Relaxed structures: TiTaN

Shear strain was applied to TiTaN between [100] and [001]. The strain is the decrease of the right angle between them, in hundredths of a radian. Indices refer to the conventional cell of the ordered crystal (Cmmm). On the tetragonal axes of the simpler crystal in which Ti and Ta aren't told apart, [001] is of the type <001> and [100] is of the type <110>. Only the atoms relaxed in the strained cells.

TiTaN (Cmmm), +1.8% shear strain between [100] and [001], relaxed in PBE (VASP):
{"group": "C2/m", "cell": {"a": 7.009, "b": 7.248, "c": 3.073, "beta": 91.03}, "sites": [["N", "2a", 0, 0, 0], ["N", "2d", 0, 0.5, 0.5], ["Ta", "4h", 0, 0.2113, 0.5], ["Ti", "4i", 0.2042, 0.5, 0.0014]]}

TiTaN (Cmmm), +3.6% shear strain between [100] and [001], relaxed in PBE (VASP):
{"group": "C2/m", "cell": {"a": 7.01, "b": 7.248, "c": 3.073, "beta": 92.06}, "sites": [["N", "2a", 0, 0, 0], ["N", "2d", 0, 0.5, 0.5], ["Ta", "4h", 0, 0.2114, 0.5], ["Ti", "4i", 0.2042, 0.5, 0.0028]]}

TiTaN (Cmmm), +5.4% shear strain between [100] and [001], relaxed in PBE (VASP):
{"group": "C2/m", "cell": {"a": 7.012, "b": 7.248, "c": 3.074, "beta": 93.09}, "sites": [["N", "2a", 0, 0, 0], ["N", "2d", 0, 0.5, 0.5], ["Ta", "4h", 0, 0.2115, 0.5], ["Ti", "4i", 0.2044, 0.5, 0.0044]]}
